Relaxed structures: Zr2Ir3In2

The amount of Pt in Zr2Ir3In2 was varied, by putting it in place of one Ir atom (11-fold site) in cells of 28 and 14 atoms. In each cell the atoms and the lattice relaxed.

Zr2Ir3In2 (R-3m), relaxed in PBEsol:
{"group": "R-3m", "cell": {"a": 4.578, "c": 21.691}, "sites": [["In", "6c", 0, 0, 0.13], ["Ir", "3a", 0, 0, 0], ["Ir", "6c", 0, 0, 0.2574], ["Zr", "6c", 0, 0, 0.3823]]}

Zr2Ir3In2 (R-3m), relaxed in r2SCAN+SOC:
{"group": "R-3m", "cell": {"a": 4.608, "c": 21.801}, "sites": [["In", "6c", 0, 0, 0.13], ["Ir", "3a", 0, 0, 0], ["Ir", "6c", 0, 0, 0.257], ["Zr", "6c", 0, 0, 0.3823]]}

Zr2Ir3In2 (R-3m), relaxed in HSEsol:
{"group": "R-3m", "cell": {"a": 4.563, "c": 21.526}, "sites": [["In", "6c", 0, 0, 0.1301], ["Ir", "3a", 0, 0, 0], ["Ir", "6c", 0, 0, 0.2577], ["Zr", "6c", 0, 0, 0.3827]]}

Zr2Ir3In2 (R-3m), relaxed in HSE06:
{"group": "R-3m", "cell": {"a": 4.596, "c": 21.705}, "sites": [["In", "6c", 0, 0, 0.13], ["Ir", "3a", 0, 0, 0], ["Ir", "6c", 0, 0, 0.2578], ["Zr", "6c", 0, 0, 0.3824]]}

Pt substituting for Ir (11-fold site) in Zr2Ir3In2 (R-3m), 8.33% Pt, relaxed in r2SCAN:
{"group": "R3m", "cell": {"a": 9.218, "c": 21.883}, "sites": [["In", "3a", 0, 0, 0.1301], ["In", "3a", 0, 0, 0.8706], ["In", "9b", 0.0016, 0.5008, 0.8701], ["In", "9b", 0.0056, 0.5028, 0.1303], ["Ir", "3a", 0, 0, 0.0005], ["Ir", "3a", 0, 0, 0.2571], ["Ir", "9b", 0.0002, 0.5001, 0.7427], ["Ir", "9b", 0.0002, 0.5001, 0.2572], ["Ir", "9b", 0.1673, 0.3347, 0.3335], ["Pt", "3a", 0, 0, 0.7441], ["Zr", "3a", 0, 0, 0.3813], ["Zr", "3a", 0, 0, 0.6165], ["Zr", "9b", 0.1669, 0.3338, 0.9511], ["Zr", "9b", 0.1677, 0.3355, 0.715]]}

Pt substituting for Ir (11-fold site) in Zr2Ir3In2 (R-3m), 8.33% Pt, relaxed in PBEsol:
{"group": "R3m", "cell": {"a": 9.157, "c": 21.78}, "sites": [["In", "3a", 0, 0, 0.1302], ["In", "3a", 0, 0, 0.8705], ["In", "9b", 0.0015, 0.5008, 0.8701], ["In", "9b", 0.0052, 0.5026, 0.1303], ["Ir", "3a", 0, 0, 0.0005], ["Ir", "3a", 0, 0, 0.2575], ["Ir", "9b", 0.0001, 0.5, 0.7424], ["Ir", "9b", 0.0001, 0.5001, 0.2576], ["Ir", "9b", 0.1673, 0.3346, 0.3335], ["Pt", "3a", 0, 0, 0.7435], ["Zr", "3a", 0, 0, 0.3815], ["Zr", "3a", 0, 0, 0.6164], ["Zr", "9b", 0.1669, 0.3338, 0.9511], ["Zr", "9b", 0.1677, 0.3354, 0.715]]}

Pt substituting for Ir (11-fold site) in Zr2Ir3In2 (R-3m), 8.33% Pt, relaxed in r2SCAN+SOC:
{"group": "R3m", "cell": {"a": 9.219, "c": 21.873}, "sites": [["In", "3a", 0, 0, 0.1301], ["In", "3a", 0, 0, 0.8705], ["In", "9b", 0.0016, 0.5008, 0.8701], ["In", "9b", 0.0056, 0.5028, 0.1303], ["Ir", "3a", 0, 0, 0.0005], ["Ir", "3a", 0, 0, 0.2571], ["Ir", "9b", 0.0002, 0.5001, 0.7428], ["Ir", "9b", 0.0002, 0.5001, 0.2572], ["Ir", "9b", 0.1673, 0.3346, 0.3335], ["Pt", "3a", 0, 0, 0.744], ["Zr", "3a", 0, 0, 0.3814], ["Zr", "3a", 0, 0, 0.6165], ["Zr", "9b", 0.1669, 0.3337, 0.951], ["Zr", "9b", 0.1677, 0.3354, 0.7151]]}

Pt substituting for Ir (11-fold site) in Zr2Ir3In2 (R-3m), 8.33% Pt, relaxed in HSEsol:
{"group": "R3m", "cell": {"a": 9.133, "c": 21.584}, "sites": [["In", "3a", 0, 0, 0.1302], ["In", "3a", 0, 0, 0.8704], ["In", "9b", 0.0019, 0.501, 0.8701], ["In", "9b", 0.0057, 0.5028, 0.1304], ["Ir", "3a", 0, 0, 0.0005], ["Ir", "3a", 0, 0, 0.2578], ["Ir", "9b", 0.0001, 0.5, 0.7422], ["Ir", "9b", 0.0002, 0.5001, 0.2578], ["Ir", "9b", 0.1673, 0.3346, 0.3335], ["Pt", "3a", 0, 0, 0.7432], ["Zr", "3a", 0, 0, 0.3819], ["Zr", "3a", 0, 0, 0.6157], ["Zr", "9b", 0.1668, 0.3337, 0.9506], ["Zr", "9b", 0.1678, 0.3355, 0.7155]]}

Pt substituting for Ir (11-fold site) in Zr2Ir3In2 (R-3m), 8.33% Pt, relaxed in HSE06:
{"group": "R3m", "cell": {"a": 9.199, "c": 21.762}, "sites": [["In", "3a", 0, 0, 0.1302], ["In", "3a", 0, 0, 0.8705], ["In", "9b", 0.002, 0.501, 0.8701], ["In", "9b", 0.006, 0.503, 0.1304], ["Ir", "3a", 0, 0, 0.0005], ["Ir", "3a", 0, 0, 0.2579], ["Ir", "9b", 0.0001, 0.5001, 0.742], ["Ir", "9b", 0.0003, 0.5001, 0.258], ["Ir", "9b", 0.1673, 0.3345, 0.3336], ["Pt", "3a", 0, 0, 0.7431], ["Zr", "3a", 0, 0, 0.3816], ["Zr", "3a", 0, 0, 0.616], ["Zr", "9b", 0.1668, 0.3337, 0.9509], ["Zr", "9b", 0.1678, 0.3357, 0.7152]]}

Pt substituting for Ir (11-fold site) in Zr2Ir3In2 (R-3m), 16.7% Pt, relaxed in r2SCAN:
14
Lattice="-4.6107 0 0 2.3053 -3.993 0 2.3053 -1.331 14.6484" pbc="T T T"
Zr -2.305 -1.331 1.054
Ir 0 -2.662 1.676
In 2.305 -3.993 2.824
In 0 -2.662 4.434
Pt 2.305 -3.993 5.634
Zr -2.305 -1.331 6.316
Ir 0 -2.662 7.305
Zr 2.305 -3.993 8.441
Ir -2.305 -1.331 8.99
In 0 -2.662 10.196
In -2.305 -1.331 11.805
Ir 0 -2.662 12.97
Zr 2.305 -3.993 13.575
Ir -2.305 -1.331 14.642

Pt substituting for Ir (11-fold site) in Zr2Ir3In2 (R-3m), 16.7% Pt, relaxed in PBEsol:
14
Lattice="-4.5798 0 0 2.2899 -3.9662 0 2.2899 -1.3221 14.5769" pbc="T T T"
Zr -2.29 -1.322 1.051
Ir 0 -2.644 1.66
In 2.29 -3.966 2.812
In 0 -2.644 4.414
Pt 2.29 -3.966 5.617
Zr -2.29 -1.322 6.279
Ir 0 -2.644 7.271
Zr 2.29 -3.966 8.399
Ir -2.29 -1.322 8.939
In 0 -2.644 10.146
In -2.29 -1.322 11.745
Ir 0 -2.644 12.915
Zr 2.29 -3.966 13.509
Ir -2.29 -1.322 14.57

Pt substituting for Ir (11-fold site) in Zr2Ir3In2 (R-3m), 16.7% Pt, relaxed in r2SCAN+SOC:
14
Lattice="-4.6117 0 0 2.3058 -3.9938 0 2.3058 -1.3313 14.6337" pbc="T T T"
Zr -2.306 -1.331 1.057
Ir 0 -2.663 1.677
In 2.306 -3.994 2.822
In 0 -2.663 4.431
Pt 2.306 -3.994 5.627
Zr -2.306 -1.331 6.306
Ir 0 -2.663 7.298
Zr 2.306 -3.994 8.432
Ir -2.306 -1.331 8.981
In 0 -2.663 10.185
In -2.306 -1.331 11.792
Ir 0 -2.663 12.958
Zr 2.306 -3.994 13.56
Ir -2.306 -1.331 14.627

Pt substituting for Ir (11-fold site) in Zr2Ir3In2 (R-3m), 16.7% Pt, relaxed in HSEsol:
14
Lattice="-4.5667 0 0 2.2833 -3.9549 0 2.2833 -1.3183 14.4549" pbc="T T T"
Zr -2.283 -1.318 1.05
Ir 0 -2.637 1.642
In 2.283 -3.955 2.79
In 0 -2.637 4.371
Pt 2.283 -3.955 5.579
Zr -2.283 -1.318 6.22
Ir 0 -2.637 7.209
Zr 2.283 -3.955 8.345
Ir -2.283 -1.318 8.855
In 0 -2.637 10.065
In -2.283 -1.318 11.646
Ir 0 -2.637 12.811
Zr 2.283 -3.955 13.384
Ir -2.283 -1.318 14.447

Pt substituting for Ir (11-fold site) in Zr2Ir3In2 (R-3m), 16.7% Pt, relaxed in HSE06:
14
Lattice="-4.5991 0 0 2.2995 -3.9829 0 2.2995 -1.3276 14.5824" pbc="T T T"
Zr -2.3 -1.328 1.052
Ir 0 -2.655 1.653
In 2.3 -3.983 2.811
In 0 -2.655 4.407
Pt 2.3 -3.983 5.63
Zr -2.3 -1.328 6.284
Ir 0 -2.655 7.274
Zr 2.3 -3.983 8.414
Ir -2.3 -1.328 8.931
In 0 -2.655 10.155
In -2.3 -1.328 11.751
Ir 0 -2.655 12.926
Zr 2.3 -3.983 13.507
Ir -2.3 -1.328 14.573
